Relaxed structures: BiGaO3

One point defect at a time was put into BiGaO3: Bi vacancy; O interstitial. The perfect cell has 30 atoms. Its lattice was held, and the atoms relaxed.

BiGaO3 (P-1), relaxed in r2SCAN:
{"group": "P-1", "cell": {"a": 5.128, "b": 5.128, "c": 7.416, "alpha": 69.77, "beta": 69.77, "gamma": 60.0}, "sites": [["Bi", "2i", 0.1013, 0.1013, 0.6961], ["Ga", "2i", 0.3335, 0.3336, 0.9993], ["O", "2i", 0.053, 0.4128, 0.8398], ["O", "2i", 0.3054, 0.9471, 0.16], ["O", "2i", 0.4127, 0.6945, 0.8399]]}

BiGaO3 (started in P-1), relaxed in PBEsol (doubtful: it relaxed to a cell whose proportions differ from the given one's by over 8%):
{"group": "R-3", "cell": {"a": 5.167, "c": 18.96}, "sites": [["Bi", "6c", 0, 0, 0.1081], ["Ga", "6c", 0, 0, 0.334], ["O", "18f", 0.0013, 0.6386, 0.9424]]}

BiGaO3 (started in P-1), relaxed in r2SCAN+D4:
{"group": "R-3", "cell": {"a": 5.129, "c": 19.268}, "sites": [["Bi", "6c", 0, 0, 0.107], ["Ga", "6c", 0, 0, 0.3338], ["O", "18f", 0.0007, 0.6404, 0.9436]]}

BiGaO3 (started in P-1), relaxed in HSE06 (doubtful: it relaxed to a cell whose proportions differ from the given one's by over 8%):
{"group": "R-3", "cell": {"a": 5.115, "c": 22.68}, "sites": [["Bi", "6c", 0, 0, 0.0909], ["Ga", "6c", 0, 0, 0.3334], ["O", "18f", 0.0001, 0.3567, 0.952]]}

A neutral Bi vacancy in BiGaO3 (P-1), 30-atom cell, spin-polarized, relaxed in r2SCAN:
29
Lattice="0 -2.9609 6.7991 0 5.9218 6.7991 -7.6926 4.4413 0" pbc="T T T"
Ga -2.573 1.492 0.048
Ga -5.105 2.968 0.029
O -3.485 2.843 1.157
Bi -0.007 -0.047 2.08
Bi -5.119 5.929 4.704
Bi -2.567 1.46 4.757
O -2.064 5.928 5.635
O -6.643 8.583 5.596
O -6.677 3.234 5.651
O -4.223 4.336 5.707
O -6.96 5.903 5.681
O -1.662 -0.087 5.796
O -4.362 1.484 5.789
O -1.673 3.046 5.75
Ga -0.002 0.003 6.834
Ga -0.007 2.947 6.769
Ga -5.113 2.968 6.834
Ga -2.589 4.433 6.819
O -0.883 -1.437 7.829
O -5.92 1.482 7.815
O -0.884 4.389 7.751
O -0.695 1.492 7.909
O -3.484 3.088 7.943
O -6.044 4.34 7.934
O -3.31 5.926 7.932
O -6.058 7.523 7.884
Bi -2.522 1.495 8.912
Bi -5.164 5.959 8.926
O -4.208 4.552 12.507

A neutral Bi vacancy in BiGaO3 (P-1), 30-atom cell, spin-polarized, relaxed in PBEsol (doubtful: it relaxed to a cell whose proportions differ from the given one's by over 8%):
29
Lattice="0 -2.9834 6.3199 0 5.9668 6.3199 -7.7512 4.4751 0" pbc="T T T"
Ga -2.578 1.501 0.066
O -0.912 1.56 1.105
O -3.504 2.873 1.142
Bi -7.749 4.383 2.06
Bi -5.153 5.98 4.237
Bi -2.569 1.452 4.272
O -6.6 8.562 5.109
O -1.675 3.106 5.191
O -6.702 3.329 5.213
O -4.264 4.358 5.229
O -7.024 5.921 5.187
O -2.204 5.986 5.209
O -1.658 -0.117 5.305
O -4.417 1.493 5.253
Ga -0.005 2.985 6.214
Ga -5.139 0.026 6.333
Ga -5.164 2.983 6.324
Ga -2.611 4.469 6.321
Ga -0.005 -0.019 6.365
O -0.909 4.377 7.264
O -5.917 1.497 7.363
O -0.681 1.519 7.378
O -3.509 3.107 7.416
O -6.125 7.61 7.405
O -6.096 4.361 7.505
O -3.359 5.975 7.509
Bi -2.507 1.528 8.403
Bi -5.256 6.03 8.435
O -4.225 4.6 11.551

A neutral Bi vacancy in BiGaO3 (P-1), 30-atom cell, spin-polarized, relaxed in r2SCAN+D4:
29
Lattice="0 -2.9614 6.4227 0 5.9227 6.4227 -7.6939 4.4421 0" pbc="T T T"
Ga -2.572 1.491 0.062
O -3.48 2.85 1.164
Bi -0.008 -0.08 2.082
Bi -5.119 5.938 4.331
Bi -2.565 1.445 4.383
O -6.63 8.582 5.194
O -1.675 3.055 5.347
O -6.684 3.225 5.276
O -4.226 4.332 5.326
O -6.969 5.891 5.295
O -2.069 5.932 5.254
O -1.655 -0.1 5.429
O -4.369 1.485 5.407
Ga -0.009 2.948 6.362
Ga -2.597 4.436 6.439
Ga -5.1 0.016 6.456
Ga -0.001 -0.006 6.47
Ga -5.112 2.969 6.456
O -0.887 4.385 7.345
O -5.918 1.486 7.44
O -0.883 -1.444 7.472
O -0.683 1.499 7.518
O -6.071 7.539 7.482
O -3.48 3.087 7.558
O -6.044 4.341 7.554
O -3.322 5.928 7.551
Bi -2.497 1.507 8.541
Bi -5.191 5.982 8.543
O -4.204 4.564 11.757

A neutral Bi vacancy in BiGaO3 (P-1), 30-atom cell, spin-polarized, relaxed in HSE06 (doubtful: it relaxed to a cell whose proportions differ from the given one's by over 8%):
29
Lattice="0 -2.9532 7.5601 0 5.9064 7.5601 -7.6727 4.4298 0" pbc="T T T"
Ga -2.57 1.49 0.036
Ga -5.093 2.952 0.033
O -3.475 2.836 1.158
Bi -0.004 -0.016 2.071
Bi -2.56 1.47 5.527
Bi -5.113 5.91 5.481
O -6.665 3.214 6.406
O -2.023 5.907 6.395
O -6.657 8.592 6.387
O -1.672 3.02 6.547
O -4.215 4.338 6.479
O -6.929 5.902 6.467
O -4.207 7.479 6.474
O -1.666 -0.069 6.557
O -4.336 1.479 6.562
Ga -0.004 0.015 7.591
Ga -0.006 2.935 7.572
Ga -5.097 2.958 7.599
Ga -2.576 4.417 7.589
O -0.877 4.387 8.547
O -0.877 -1.435 8.571
O -5.913 1.475 8.575
O -0.713 1.48 8.702
O -3.476 3.074 8.719
O -6.027 4.331 8.694
O -3.297 5.908 8.689
O -6.029 7.486 8.674
Bi -2.543 1.481 9.672
Bi -5.126 5.919 9.681

A neutral O interstitial in BiGaO3 (P-1), 30-atom cell, relaxed in r2SCAN:
31
Lattice="0 -2.9609 6.7991 0 5.9218 6.7991 -7.6926 4.4413 0" pbc="T T T"
Ga -5.134 3.001 0.072
O -3.463 2.859 1.114
Bi -0.055 -0.012 2.011
Bi -2.696 1.435 4.604
Bi -5.115 6.093 4.612
O -1.691 -0.115 5.598
O -6.769 3.074 5.623
O -1.679 3.055 5.577
O -1.815 5.931 5.624
O -4.254 4.437 5.705
O -6.927 5.96 5.675
O -4.406 1.481 5.763
O -6.776 8.782 5.818
O -4.291 7.401 5.979
Ga -2.52 -1.462 6.746
Ga -0.031 0.009 6.657
Ga -5.133 2.984 6.718
Ga -0.066 2.952 6.717
Ga -2.552 4.426 6.652
O -0.892 -1.352 7.79
O -0.755 1.47 7.769
O -3.505 3.127 7.818
O -6.114 4.289 7.847
O -0.953 4.294 7.828
O -5.864 1.525 7.909
O -3.098 5.917 7.927
O -6.128 7.577 8.04
Bi -5.053 5.903 8.484
Bi -2.56 1.551 8.814
O -4.909 5.628 10.416
Bi -7.619 7.332 11.47

A neutral O interstitial in BiGaO3 (P-1), 30-atom cell, relaxed in PBEsol (doubtful: it relaxed to a cell whose proportions differ from the given one's by over 8%):
31
Lattice="0 -2.9834 6.3199 0 5.9668 6.3199 -7.7512 4.4751 0" pbc="T T T"
Ga -5.192 3.023 0.173
O -3.474 2.882 1.142
O -5.928 4.505 1.197
Bi -0.123 -0.008 2.021
Bi -5.165 6.392 3.993
Bi -2.798 1.411 4.135
O -1.707 -0.147 5.072
O -6.789 3.113 5.105
O -1.762 3.096 5.078
O -6.981 6.047 5.127
O -4.488 1.499 5.348
O -6.805 8.843 5.363
O -4.39 4.691 5.589
O -4.344 7.408 5.637
Ga -0.023 0.009 6.123
Ga -0.076 2.967 6.197
Ga -2.535 4.464 6.227
Ga -2.492 -1.479 6.262
Ga -5.214 2.987 6.319
O -0.768 1.472 7.211
O -0.875 -1.34 7.285
O -3.554 3.157 7.417
O -6.276 4.254 7.428
O -0.942 4.262 7.374
O -2.947 6.015 7.529
Bi -5.002 5.868 7.552
O -6.171 7.563 7.568
Bi -2.532 1.557 8.333
O -4.875 5.532 9.568
Bi -7.639 7.373 10.509
O -1.819 2.972 11.446

A neutral O interstitial in BiGaO3 (P-1), 30-atom cell, relaxed in r2SCAN+D4:
31
Lattice="0 -2.9614 6.4227 0 5.9227 6.4227 -7.6939 4.4421 0" pbc="T T T"
Ga -5.156 3.016 0.129
O -3.468 2.853 1.138
Bi -0.085 -0.018 2.015
Bi -2.747 1.413 4.225
Bi -5.118 6.145 4.214
O -1.718 -0.127 5.217
O -6.771 3.081 5.233
O -1.691 3.058 5.177
O -6.94 5.969 5.279
O -4.42 1.477 5.435
O -4.263 4.464 5.354
O -6.77 8.784 5.47
O -4.357 7.301 5.768
Ga -0.036 0.013 6.263
Ga -5.141 2.996 6.344
Ga -0.084 2.95 6.32
Ga -2.542 4.422 6.259
Ga -2.502 -1.467 6.374
O -0.877 -1.338 7.407
O -0.768 1.469 7.363
O -3.514 3.14 7.443
O -0.953 4.276 7.444
O -6.123 4.313 7.451
O -5.877 1.549 7.568
O -3.004 5.912 7.565
O -6.165 7.595 7.727
Bi -5.001 5.938 7.929
Bi -2.556 1.565 8.434
O -4.778 5.566 9.853
Bi -7.604 7.321 10.717
O -1.815 2.976 11.65
